Relaxed structures: Sn2SiGe5

Biaxial strain was applied to Sn2SiGe5 in the (001) plane. Positive strain is tensile. Indices refer to the conventional cell of the ordered crystal (Cm). The atoms and the rest of the lattice relaxed, so that the only stress is the imposed one.

Sn2SiGe5 (Cm), relaxed in LDA (VASP):
{"group": "Cm", "cell": {"a": 13.652, "b": 4.128, "c": 7.151, "beta": 99.96}, "sites": [["Ge", "2a", 0.0606, 0.5, 0.1795], ["Ge", "2a", 0.1158, 0, 0.3577], ["Ge", "2a", 0.1364, 0.5, 0.8925], ["Ge", "2a", 0.3699, 0.5, 0.6435], ["Ge", "2a", 0.3775, 0, 0.1068], ["Si", "2a", 0.3148, 0.5, 0.9435], ["Sn", "2a", 0.0645, 0, 0.6941], ["Sn", "2a", 0.3105, 0, 0.4324]]}

Sn2SiGe5 (Cm), relaxed in vdW-DF2 (VASP):
{"group": "Cm", "cell": {"a": 14.323, "b": 4.334, "c": 7.559, "beta": 99.96}, "sites": [["Ge", "2a", 0.061, 0.5, 0.1782], ["Ge", "2a", 0.1156, 0, 0.3587], ["Ge", "2a", 0.137, 0.5, 0.8922], ["Ge", "2a", 0.3698, 0.5, 0.6457], ["Ge", "2a", 0.3766, 0, 0.1065], ["Si", "2a", 0.3147, 0.5, 0.9419], ["Sn", "2a", 0.0646, 0, 0.6937], ["Sn", "2a", 0.3106, 0, 0.433]]}

Sn2SiGe5 (Cm), +1% biaxial strain in the (001) plane, relaxed in r2SCAN (our DFT code):
{"group": "Cm", "cell": {"a": 13.86, "b": 4.187, "c": 7.161, "beta": 100.33}, "sites": [["Ge", "2a", 0.0604, 0.5, 0.1791], ["Ge", "2a", 0.116, 0, 0.3573], ["Ge", "2a", 0.1367, 0.5, 0.8922], ["Ge", "2a", 0.3701, 0.5, 0.6435], ["Ge", "2a", 0.3777, 0, 0.1069], ["Si", "2a", 0.3146, 0.5, 0.9432], ["Sn", "2a", 0.0642, 0, 0.6946], ["Sn", "2a", 0.3103, 0, 0.4332]]}

Sn2SiGe5 (Cm), +1% biaxial strain in the (001) plane, relaxed in PBEsol (our DFT code):
{"group": "Cm", "cell": {"a": 13.843, "b": 4.185, "c": 7.139, "beta": 100.36}, "sites": [["Ge", "2a", 0.0604, 0.5, 0.1794], ["Ge", "2a", 0.1159, 0, 0.3571], ["Ge", "2a", 0.1369, 0.5, 0.8924], ["Ge", "2a", 0.3701, 0.5, 0.6434], ["Ge", "2a", 0.3777, 0, 0.1063], ["Si", "2a", 0.3147, 0.5, 0.9437], ["Sn", "2a", 0.0642, 0, 0.695], ["Sn", "2a", 0.3101, 0, 0.4326]]}

Sn2SiGe5 (Cm), +1% biaxial strain in the (001) plane, relaxed in HSE06 (our DFT code):
{"group": "Cm", "cell": {"a": 13.873, "b": 4.184, "c": 7.168, "beta": 100.32}, "sites": [["Ge", "2a", 0.1225, 0.5, 0.8926], ["Ge", "2a", 0.1298, 0, 0.3569], ["Ge", "2a", 0.3636, 0, 0.1083], ["Ge", "2a", 0.3838, 0.5, 0.6419], ["Ge", "2a", 0.4394, 0, 0.8208], ["Si", "2a", 0.1854, 0, 0.0571], ["Sn", "2a", 0.1897, 0.5, 0.5668], ["Sn", "2a", 0.4359, 0.5, 0.3056]]}

Sn2SiGe5 (Cm), +2% biaxial strain in the (001) plane, relaxed in r2SCAN (our DFT code):
{"group": "Cm", "cell": {"a": 13.997, "b": 4.228, "c": 7.129, "beta": 100.74}, "sites": [["Ge", "2a", 0.1222, 0.5, 0.8931], ["Ge", "2a", 0.1297, 0, 0.3569], ["Ge", "2a", 0.3632, 0, 0.1083], ["Ge", "2a", 0.3839, 0.5, 0.643], ["Ge", "2a", 0.4396, 0, 0.8209], ["Si", "2a", 0.1855, 0, 0.0566], ["Sn", "2a", 0.1901, 0.5, 0.5664], ["Sn", "2a", 0.436, 0.5, 0.3049]]}

Sn2SiGe5 (Cm), +2% biaxial strain in the (001) plane, relaxed in PBEsol (our DFT code):
{"group": "Cm", "cell": {"a": 13.98, "b": 4.226, "c": 7.101, "beta": 100.81}, "sites": [["Ge", "2a", 0.1222, 0.5, 0.8938], ["Ge", "2a", 0.1297, 0, 0.357], ["Ge", "2a", 0.3628, 0, 0.1079], ["Ge", "2a", 0.384, 0.5, 0.6432], ["Ge", "2a", 0.4397, 0, 0.8207], ["Si", "2a", 0.1854, 0, 0.056], ["Sn", "2a", 0.1902, 0.5, 0.567], ["Sn", "2a", 0.4361, 0.5, 0.3043]]}

Sn2SiGe5 (Cm), +2% biaxial strain in the (001) plane, relaxed in HSE06 (our DFT code):
{"group": "Cm", "cell": {"a": 14.01, "b": 4.225, "c": 7.136, "beta": 100.66}, "sites": [["Ge", "2a", 0.0604, 0.5, 0.1789], ["Ge", "2a", 0.1165, 0, 0.3578], ["Ge", "2a", 0.1365, 0.5, 0.8913], ["Ge", "2a", 0.3705, 0.5, 0.6431], ["Ge", "2a", 0.3775, 0, 0.1074], ["Si", "2a", 0.3145, 0.5, 0.943], ["Sn", "2a", 0.064, 0, 0.6947], ["Sn", "2a", 0.3101, 0, 0.4338]]}

Sn2SiGe5 (Cm), +3% biaxial strain in the (001) plane, relaxed in r2SCAN (our DFT code):
{"group": "Cm", "cell": {"a": 14.135, "b": 4.27, "c": 7.095, "beta": 101.11}, "sites": [["Ge", "2a", 0.1221, 0.5, 0.8931], ["Ge", "2a", 0.1295, 0, 0.3573], ["Ge", "2a", 0.363, 0, 0.1088], ["Ge", "2a", 0.3837, 0.5, 0.6433], ["Ge", "2a", 0.4397, 0, 0.8208], ["Si", "2a", 0.1856, 0, 0.0564], ["Sn", "2a", 0.1903, 0.5, 0.566], ["Sn", "2a", 0.4362, 0.5, 0.3043]]}

Sn2SiGe5 (Cm), +3% biaxial strain in the (001) plane, relaxed in PBEsol (our DFT code):
{"group": "Cm", "cell": {"a": 14.118, "b": 4.267, "c": 7.063, "beta": 101.27}, "sites": [["Ge", "2a", 0.0602, 0.5, 0.1794], ["Ge", "2a", 0.1162, 0, 0.3563], ["Ge", "2a", 0.1375, 0.5, 0.8917], ["Ge", "2a", 0.3705, 0.5, 0.6426], ["Ge", "2a", 0.3779, 0, 0.1061], ["Si", "2a", 0.3146, 0.5, 0.9444], ["Sn", "2a", 0.0637, 0, 0.6964], ["Sn", "2a", 0.3095, 0, 0.4333]]}

Sn2SiGe5 (Cm), +3% biaxial strain in the (001) plane, relaxed in LDA (VASP):
{"group": "Cm", "cell": {"a": 14.062, "b": 4.252, "c": 7.027, "beta": 101.28}, "sites": [["Ge", "2a", 0.1221, 0.5, 0.8937], ["Ge", "2a", 0.1294, 0, 0.3579], ["Ge", "2a", 0.3627, 0, 0.1087], ["Ge", "2a", 0.3837, 0.5, 0.6435], ["Ge", "2a", 0.4398, 0, 0.8204], ["Si", "2a", 0.1854, 0, 0.0555], ["Sn", "2a", 0.1905, 0.5, 0.5667], ["Sn", "2a", 0.4364, 0.5, 0.3036]]}

Sn2SiGe5 (Cm), +3% biaxial strain in the (001) plane, relaxed in vdW-DF2 (VASP):
{"group": "Cm", "cell": {"a": 14.754, "b": 4.464, "c": 7.443, "beta": 100.92}, "sites": [["Ge", "2a", 0.1231, 0.5, 0.8939], ["Ge", "2a", 0.1297, 0, 0.356], ["Ge", "2a", 0.3622, 0, 0.1096], ["Ge", "2a", 0.3835, 0.5, 0.6422], ["Ge", "2a", 0.4394, 0, 0.8211], ["Si", "2a", 0.1857, 0, 0.0575], ["Sn", "2a", 0.1902, 0.5, 0.5655], ["Sn", "2a", 0.4362, 0.5, 0.3041]]}

Sn2SiGe5 (Cm), +3% biaxial strain in the (001) plane, relaxed in HSE06 (our DFT code):
{"group": "Cm", "cell": {"a": 14.148, "b": 4.267, "c": 7.108, "beta": 101.06}, "sites": [["Ge", "2a", 0.1222, 0.5, 0.8927], ["Ge", "2a", 0.1293, 0, 0.3576], ["Ge", "2a", 0.3633, 0, 0.1092], ["Ge", "2a", 0.3834, 0.5, 0.6427], ["Ge", "2a", 0.4397, 0, 0.8208], ["Si", "2a", 0.1856, 0, 0.0566], ["Sn", "2a", 0.1902, 0.5, 0.5659], ["Sn", "2a", 0.4363, 0.5, 0.3045]]}

Sn2SiGe5 (Cm), +3% biaxial strain in the (001) plane, other dimensions held, relaxed in r2SCAN (our DFT code):
{"group": "Cm", "cell": {"a": 14.134, "b": 4.27, "c": 7.201, "beta": 100.24}, "sites": [["Ge", "2a", 0.0604, 0.5, 0.1792], ["Ge", "2a", 0.1164, 0, 0.3571], ["Ge", "2a", 0.1367, 0.5, 0.8912], ["Ge", "2a", 0.3705, 0.5, 0.6428], ["Ge", "2a", 0.3777, 0, 0.107], ["Si", "2a", 0.3144, 0.5, 0.9429], ["Sn", "2a", 0.0641, 0, 0.6954], ["Sn", "2a", 0.3099, 0, 0.4342]]}

Sn2SiGe5 (Cm), +3% biaxial strain in the (001) plane, other dimensions held, relaxed in PBEsol (our DFT code):
{"group": "Cm", "cell": {"a": 14.117, "b": 4.267, "c": 7.188, "beta": 100.26}, "sites": [["Ge", "2a", 0.0603, 0.5, 0.1795], ["Ge", "2a", 0.1162, 0, 0.3569], ["Ge", "2a", 0.137, 0.5, 0.8915], ["Ge", "2a", 0.3705, 0.5, 0.6426], ["Ge", "2a", 0.3776, 0, 0.1063], ["Si", "2a", 0.3145, 0.5, 0.9434], ["Sn", "2a", 0.0641, 0, 0.696], ["Sn", "2a", 0.3098, 0, 0.4338]]}

Sn2SiGe5 (Cm), +3% biaxial strain in the (001) plane, other dimensions held, relaxed in HSE06 (our DFT code):
{"group": "Cm", "cell": {"a": 14.147, "b": 4.267, "c": 7.211, "beta": 100.19}, "sites": [["Ge", "2a", 0.0604, 0.5, 0.1794], ["Ge", "2a", 0.1165, 0, 0.3578], ["Ge", "2a", 0.1364, 0.5, 0.8906], ["Ge", "2a", 0.3705, 0.5, 0.6423], ["Ge", "2a", 0.3775, 0, 0.1073], ["Si", "2a", 0.3145, 0.5, 0.9428], ["Sn", "2a", 0.0641, 0, 0.6953], ["Sn", "2a", 0.3101, 0, 0.4345]]}
